Relaxed structures: Hg6Si2O7

The amount of Cd in Hg6Si2O7 was varied, by putting it in place of one Hg atom (site 2 of 2) in cells of 30 and 15 atoms. In each cell the atoms and the lattice relaxed.

Cd substituting for Hg (site 2 of 2) in Hg6Si2O7 (C2/m), 8.33% Cd, relaxed in PBEsol (VASP):
30
Lattice="-7.3822 0 0 3.6911 3.7348 -5.6867 -3.6911 -8.1618 -5.7453" pbc="T T T"
Hg -5.652 -2.126 -9.044
Hg -1.73 -2.126 -9.044
Hg -5.655 -4.51 -8.102
Hg -1.727 -4.51 -8.102
O -5.043 -0.497 -7.254
O -2.339 -0.497 -7.254
O -8.732 -6.438 -7.217
O -6.032 -6.438 -7.217
O -3.691 -4.776 -6.458
O 0 1.153 -6.378
Si -7.382 -6.645 -6.297
Si -3.691 -0.685 -6.337
Hg -3.691 -6.895 -6.02
Hg 0 -1.026 -5.928
O -3.691 -2.205 -5.762
Hg -3.691 2.486 -5.443
Si -3.691 -3.723 -5.187
Cd -7.382 -3.519 -5.223
O -3.691 0.36 -5.057
Si 0 2.206 -5.11
O -7.382 -5.629 -5.002
O -5.064 -3.915 -4.287
O -2.318 -3.915 -4.287
O -1.355 2.027 -4.189
O 1.355 2.027 -4.189
Hg -5.607 0.091 -3.336
Hg -1.775 0.091 -3.336
Hg -5.578 -2.271 -2.347
Hg -1.805 -2.271 -2.347
O -3.691 -0.014 -0.01

Cd substituting for Hg (site 2 of 2) in Hg6Si2O7 (C2/m), 16.7% Cd, relaxed in PBEsol (VASP):
15
Lattice="0 -2.2569 -5.8191 -3.5877 5.9792 0.0628 3.5877 5.9792 0.0628" pbc="T T T"
Si 0 2.209 -5.217
Cd 0 8.402 -5.208
O 0 6.272 -5.085
O -1.365 2.031 -4.296
O 1.365 2.031 -4.296
Hg -1.88 6.05 -3.326
Hg 1.88 6.05 -3.326
Hg -1.86 3.685 -2.333
Hg 1.86 3.685 -2.333
O -1.342 7.698 -1.483
O 1.342 7.698 -1.483
O 0 3.401 -0.648
Si 0 7.503 -0.548
Hg 0 1.2 -0.216
O 0 5.976 0.009
